Computed properties of Zr2Tl (I4/mmm)

This crystal was built from Nb2In (I4/mmm) by replacing In by Tl, then replacing Nb by Zr.

The geometry is from r2SCAN (our DFT code, 500 eV cutoff) under symmetry constraints. Values from the hybrid HSE06 (our DFT code), PBEsol (our DFT code) and the machine-learned potential MACE-MPA-0 follow a separate relaxation.

Computing times, on virtual CPUs of a shared AMD EPYC server
Method | k-points | One run
r2SCAN (our DFT code) | 12×12×12 | 37 s on 1 CPU
r2SCAN (VASP) | 12×12×12 | not given
PBEsol (our DFT code) | 12×12×12 | 22 s on 1 CPU
rSCAN (VASP) | 12×12×12 | not given
MS1 (VASP) | 12×12×12 | not given
HSE06 (our DFT code) | 10×10×10 | 23 s on 6 CPUs
HISS (our DFT code) | 10×10×10 | 32 s on 6 CPUs
MACE-MPA-0 | n/a | under 1 s on 1 CPU
One run is the wall time to compute the 3-atom cell from scratch, at fixed geometry with those k-points, plus any analysis of its bands, orbitals and charges, which differs between methods.

The Fermi velocity is from interpolated bands, which at times puts it 10 to 20% too low. HSE06 tends to make a metal's bands too wide and its moments too large, so a GGA is often nearer to measurement. The density of states is a broadened average over interpolated bands, and can be 20% or more from the value at the Fermi level itself.

data_Zr2Tl
_symmetry_space_group_name_H-M 'I4/mmm'
_symmetry_Int_Tables_number 139
_cell_length_a 3.627
_cell_length_b 3.627
_cell_length_c 10.508
_cell_angle_alpha 90
_cell_angle_beta 90
_cell_angle_gamma 90
loop_
_atom_site_label
_atom_site_fract_x
_atom_site_fract_y
_atom_site_fract_z
Zr1 0 0 0.3347
Tl1 0 0 0

Property | r2SCAN | HSE06 | PBEsol | MACE-MPA-0
Formation energy (eV/atom) | −0.143 | −0.158 | −0.136 | −0.081
Volume per atom (Å³) | 23.03 | 22.96 | 22.10 | 23.08
Density of states at E_F (states/eV per atom) | 0.73 | 0.51 | 1.00 | n/a
Highest phonon at Γ (cm⁻¹) | 196 | 208 | 190 | 159
Mean Fermi velocity (10⁵ m/s) | 3.6 | 4.6 | 3.3 | n/a

It has no band gap in r2SCAN, and the states at the Fermi level are mainly Zr d. It has none in HSE06 or HISS either.

At 0 K, r2SCAN finds no imaginary vibration at the zone centre, though PBEsol finds almost no stiffness against one strain.